Relaxed structures: UCoAl

Biaxial strain was applied to UCoAl in the (0001) plane. Positive strain is tensile. Indices refer to the conventional cell of the ordered crystal (P-62m). The atoms and the rest of the lattice relaxed, so that the only stress is the imposed one.

UCoAl (P-62m), +0.75% biaxial strain in the (0001) plane, spin-polarized, relaxed in PBEsol:
{"group": "P-62m", "cell": {"a": 6.489, "c": 3.956}, "sites": [["Al", "3f", 0, 0.2358, 0], ["Co", "1b", 0, 0, 0.5], ["Co", "2c", "1/3", "2/3", 0], ["U", "3g", 0, 0.5751, 0.5]]}

UCoAl (P-62m), +1.5% biaxial strain in the (0001) plane, spin-polarized, relaxed in PBEsol:
{"group": "P-62m", "cell": {"a": 6.538, "c": 3.928}, "sites": [["Al", "3f", 0, 0.2355, 0], ["Co", "1b", 0, 0, 0.5], ["Co", "2c", "1/3", "2/3", 0], ["U", "3g", 0, 0.5756, 0.5]]}

UCoAl (P-62m), +2.25% biaxial strain in the (0001) plane, spin-polarized, relaxed in PBEsol:
{"group": "P-62m", "cell": {"a": 6.586, "c": 3.899}, "sites": [["Al", "3f", 0, 0.2353, 0], ["Co", "1b", 0, 0, 0.5], ["Co", "2c", "1/3", "2/3", 0], ["U", "3g", 0, 0.5763, 0.5]]}

UCoAl (P-62m), +2.25% biaxial strain in the (0001) plane, other dimensions held, spin-polarized, relaxed in PBEsol:
{"group": "P-62m", "cell": {"a": 6.586, "c": 3.983}, "sites": [["Al", "3f", 0, 0.2358, 0], ["Co", "1b", 0, 0, 0.5], ["Co", "2c", "1/3", "2/3", 0], ["U", "3g", 0, 0.576, 0.5]]}
